Relaxed structures: BeSiN2

In BeSiN2, one N atom in 16 was replaced by C, O or S. All runs used one cell of 32 atoms, in which the atoms and the lattice relaxed.

C substituting for N in BeSiN2 (I-42d), 1 in 16, spin-polarized, relaxed in PBEsol (VASP):
32
Lattice="0.0136 0.0151 -5.7458 0.0136 -5.7458 0.0151 -8.1925 2.8846 2.8846" pbc="T T T"
Be -0.033 -0.046 -5.691
Si -2.023 -4.286 -4.288
N -1.037 -2.843 -4.303
Be -2.057 -1.418 -4.289
N -1.033 0.021 -4.269
N -3.05 -4.281 -2.868
Si -4.077 -2.861 -2.863
Be 0.008 -2.858 -2.869
C -7.146 -1.401 -2.863
N -3.077 -1.423 -2.85
Be -4.085 0.023 -2.875
N -7.157 1.457 -2.847
Be -2.029 -4.289 -1.426
N -5.081 -2.895 -1.424
N -1.037 -2.832 -1.435
Be -6.081 -1.473 -1.357
Si -2.052 -1.416 -1.436
N -5.111 0.02 -1.423
N -1.016 0.005 -1.439
Si -6.139 1.443 -1.425
N -3.037 -4.314 0.02
Si -8.167 -2.854 0.038
Be -4.057 -2.875 0.015
Si -0.037 -2.854 0.003
N -7.149 -1.433 0.025
N -3.064 -1.409 -0.009
Si -4.076 0.018 -0.003
N -7.16 1.467 -0.001
N -5.077 -2.861 1.44
Si -6.091 -1.422 1.436
N -5.09 0.016 1.414
Be -6.135 1.45 1.44

O substituting for N in BeSiN2 (I-42d), 1 in 16, relaxed in PBEsol (VASP):
32
Lattice="-0.0077 0.0012 -5.7273 -0.0077 -5.7273 0.0012 -8.128 2.8521 2.8521" pbc="T T T"
Si -2.053 -4.303 -4.295
N -1.014 -2.89 -4.308
Be -2.048 -1.439 -4.304
N -1.011 0.007 -4.299
N -3.061 -4.297 -2.869
Si -4.068 -2.871 -2.863
O -7.125 -1.386 -2.928
N -3.053 -1.445 -2.863
Be -4.062 0 -2.863
Si -0.003 -0.003 -2.867
N -7.117 1.418 -2.869
Be -2.051 -4.304 -1.438
N -5.102 -2.868 -1.446
N -1.017 -2.87 -1.436
Si -2.046 -1.44 -1.435
N -5.09 0.001 -1.427
N -1.015 -0.013 -1.441
Si -6.103 1.428 -1.437
Be -6.03 -1.433 -1.34
N -3.06 -4.304 0.006
Be -4.065 -2.863 0.001
Si -0.04 -2.807 -0.01
N -7.124 -1.446 -0.005
N -3.053 -1.433 -0.007
Be -0.076 -0.099 -0.007
Be -8.132 -0.011 -0.018
Si -4.06 -0.005 0
N -7.117 1.429 -0.016
Si -6.065 -1.43 1.368
N -5.088 -0.004 1.43
Be -6.102 1.431 1.424
N -5.1 -2.859 1.452

S substituting for N in BeSiN2 (I-42d), 1 in 16, relaxed in PBEsol (VASP):
32
Lattice="0.0007 0.0039 -5.8142 0.0007 -5.8142 0.0039 -8.224 2.9061 2.9061" pbc="T T T"
Si -2.055 -4.359 -4.333
N -1.076 -2.894 -4.337
Be -2.108 -1.445 -4.345
N -1.067 -0.006 -4.322
N -3.083 -4.35 -2.912
Si -4.111 -2.929 -2.903
Be -0.007 -2.897 -2.91
N -3.131 -1.466 -2.897
Be -4.115 0.021 -2.904
Si -0.008 0.001 -2.91
N -7.195 1.455 -2.893
S -7.195 -1.513 -2.843
Be -2.051 -4.362 -1.469
N -1.067 -2.879 -1.483
Si -2.098 -1.447 -1.481
N -1.059 -0.029 -1.498
Si -6.16 1.458 -1.453
N -5.099 -2.944 -1.442
N -5.109 0.046 -1.423
Be -5.956 -1.451 -1.243
N -3.035 -4.369 0.018
Be -4.059 -2.921 -0.003
Si -0.181 -2.696 0.001
N -7.196 -1.467 0.003
N -3.084 -1.429 -0.023
Be -0.211 -0.209 -0.001
Si -4.069 0.03 -0.005
N -7.196 1.476 -0.022
Si -5.986 -1.453 1.245
N -5.09 -2.929 1.446
N -5.1 0.031 1.427
Be -6.16 1.458 1.445
